Relaxed structures: InAlSb2

Biaxial strain was applied to InAlSb2 in the (0001) plane. Positive strain is tensile. The atoms and the rest of the lattice relaxed, so that the only stress is the imposed one.

InAlSb2 (P3m1), relaxed in r2SCAN (VASP):
{"group": "P3m1", "cell": {"a": 4.486, "c": 7.403}, "sites": [["Al", "1a", 0, 0, 0.4993], ["In", "1c", "2/3", "1/3", 0.003], ["Sb", "1a", 0, 0, 0.8614], ["Sb", "1c", "2/3", "1/3", 0.3865]]}

InAlSb2 (P3m1), relaxed in N12 (VASP):
{"group": "P3m1", "cell": {"a": 4.455, "c": 7.344}, "sites": [["Al", "1a", 0, 0, 0.4993], ["In", "1c", "2/3", "1/3", 0.0027], ["Sb", "1a", 0, 0, 0.8605], ["Sb", "1c", "2/3", "1/3", 0.3877]]}

InAlSb2 (P3m1), relaxed in r2SCAN+rVV10 (VASP):
{"group": "P3m1", "cell": {"a": 4.469, "c": 7.38}, "sites": [["Al", "1a", 0, 0, 0.4992], ["In", "1c", "2/3", "1/3", 0.0033], ["Sb", "1a", 0, 0, 0.8613], ["Sb", "1c", "2/3", "1/3", 0.3864]]}

InAlSb2 (P3m1), -0.75% biaxial strain in the (0001) plane, relaxed in r2SCAN (VASP):
{"group": "P3m1", "cell": {"a": 4.453, "c": 7.429}, "sites": [["Al", "1a", 0, 0, 0.4999], ["In", "1c", "2/3", "1/3", 0.0041], ["Sb", "1a", 0, 0, 0.8604], ["Sb", "1c", "2/3", "1/3", 0.3858]]}

InAlSb2 (P3m1), -0.75% biaxial strain in the (0001) plane, relaxed in PBEsol (VASP):
{"group": "P3m1", "cell": {"a": 4.436, "c": 7.392}, "sites": [["Al", "1a", 0, 0, 0.4995], ["In", "1c", "2/3", "1/3", 0.0042], ["Sb", "1a", 0, 0, 0.861], ["Sb", "1c", "2/3", "1/3", 0.3855]]}

InAlSb2 (P3m1), -0.75% biaxial strain in the (0001) plane, relaxed in N12 (VASP):
{"group": "P3m1", "cell": {"a": 4.421, "c": 7.37}, "sites": [["Al", "1a", 0, 0, 0.4999], ["In", "1c", "2/3", "1/3", 0.0038], ["Sb", "1a", 0, 0, 0.8595], ["Sb", "1c", "2/3", "1/3", 0.387]]}

InAlSb2 (P3m1), -0.75% biaxial strain in the (0001) plane, relaxed in r2SCAN+rVV10 (VASP):
{"group": "P3m1", "cell": {"a": 4.436, "c": 7.407}, "sites": [["Al", "1a", 0, 0, 0.4999], ["In", "1c", "2/3", "1/3", 0.0044], ["Sb", "1a", 0, 0, 0.8603], ["Sb", "1c", "2/3", "1/3", 0.3856]]}

InAlSb2 (P3m1), -1.5% biaxial strain in the (0001) plane, relaxed in r2SCAN (VASP):
{"group": "P3m1", "cell": {"a": 4.419, "c": 7.456}, "sites": [["Al", "1a", 0, 0, 0.5006], ["In", "1c", "2/3", "1/3", 0.0052], ["Sb", "1a", 0, 0, 0.8594], ["Sb", "1c", "2/3", "1/3", 0.385]]}

InAlSb2 (P3m1), -1.5% biaxial strain in the (0001) plane, relaxed in PBEsol (VASP):
{"group": "P3m1", "cell": {"a": 4.403, "c": 7.422}, "sites": [["Al", "1a", 0, 0, 0.5003], ["In", "1c", "2/3", "1/3", 0.0053], ["Sb", "1a", 0, 0, 0.86], ["Sb", "1c", "2/3", "1/3", 0.3846]]}

InAlSb2 (P3m1), -1.5% biaxial strain in the (0001) plane, relaxed in N12 (VASP):
{"group": "P3m1", "cell": {"a": 4.388, "c": 7.397}, "sites": [["Al", "1a", 0, 0, 0.5006], ["In", "1c", "2/3", "1/3", 0.0049], ["Sb", "1a", 0, 0, 0.8585], ["Sb", "1c", "2/3", "1/3", 0.3862]]}

InAlSb2 (P3m1), -1.5% biaxial strain in the (0001) plane, relaxed in r2SCAN+rVV10 (VASP):
{"group": "P3m1", "cell": {"a": 4.402, "c": 7.436}, "sites": [["Al", "1a", 0, 0, 0.5006], ["In", "1c", "2/3", "1/3", 0.0056], ["Sb", "1a", 0, 0, 0.8592], ["Sb", "1c", "2/3", "1/3", 0.3848]]}

InAlSb2 (P3m1), -2.25% biaxial strain in the (0001) plane, relaxed in r2SCAN (VASP):
{"group": "P3m1", "cell": {"a": 4.386, "c": 7.484}, "sites": [["Al", "1a", 0, 0, 0.5013], ["In", "1c", "2/3", "1/3", 0.0064], ["Sb", "1a", 0, 0, 0.8584], ["Sb", "1c", "2/3", "1/3", 0.3842]]}

InAlSb2 (P3m1), -2.25% biaxial strain in the (0001) plane, relaxed in PBEsol (VASP):
{"group": "P3m1", "cell": {"a": 4.369, "c": 7.453}, "sites": [["Al", "1a", 0, 0, 0.5011], ["In", "1c", "2/3", "1/3", 0.0065], ["Sb", "1a", 0, 0, 0.8589], ["Sb", "1c", "2/3", "1/3", 0.3837]]}

InAlSb2 (P3m1), -2.25% biaxial strain in the (0001) plane, relaxed in N12 (VASP):
{"group": "P3m1", "cell": {"a": 4.354, "c": 7.425}, "sites": [["Al", "1a", 0, 0, 0.5013], ["In", "1c", "2/3", "1/3", 0.0061], ["Sb", "1a", 0, 0, 0.8575], ["Sb", "1c", "2/3", "1/3", 0.3853]]}

InAlSb2 (P3m1), -2.25% biaxial strain in the (0001) plane, relaxed in r2SCAN+rVV10 (VASP):
{"group": "P3m1", "cell": {"a": 4.369, "c": 7.465}, "sites": [["Al", "1a", 0, 0, 0.5014], ["In", "1c", "2/3", "1/3", 0.0068], ["Sb", "1a", 0, 0, 0.8581], ["Sb", "1c", "2/3", "1/3", 0.3839]]}

InAlSb2 (P3m1), -2.25% biaxial strain in the (0001) plane, other dimensions held, relaxed in r2SCAN (VASP):
{"group": "P3m1", "cell": {"a": 4.386, "c": 7.403}, "sites": [["Al", "1a", 0, 0, 0.5004], ["In", "1c", "2/3", "1/3", 0.0058], ["Sb", "1a", 0, 0, 0.859], ["Sb", "1c", "2/3", "1/3", 0.385]]}

InAlSb2 (P3m1), -2.25% biaxial strain in the (0001) plane, other dimensions held, relaxed in PBEsol (VASP):
{"group": "P3m1", "cell": {"a": 4.369, "c": 7.363}, "sites": [["Al", "1a", 0, 0, 0.5], ["In", "1c", "2/3", "1/3", 0.0058], ["Sb", "1a", 0, 0, 0.8596], ["Sb", "1c", "2/3", "1/3", 0.3847]]}

InAlSb2 (P3m1), -2.25% biaxial strain in the (0001) plane, other dimensions held, relaxed in N12 (VASP):
{"group": "P3m1", "cell": {"a": 4.354, "c": 7.344}, "sites": [["Al", "1a", 0, 0, 0.5003], ["In", "1c", "2/3", "1/3", 0.0056], ["Sb", "1a", 0, 0, 0.8581], ["Sb", "1c", "2/3", "1/3", 0.3862]]}

InAlSb2 (P3m1), -2.25% biaxial strain in the (0001) plane, other dimensions held, relaxed in r2SCAN+rVV10 (VASP):
{"group": "P3m1", "cell": {"a": 4.369, "c": 7.381}, "sites": [["Al", "1a", 0, 0, 0.5004], ["In", "1c", "2/3", "1/3", 0.0061], ["Sb", "1a", 0, 0, 0.8588], ["Sb", "1c", "2/3", "1/3", 0.3849]]}
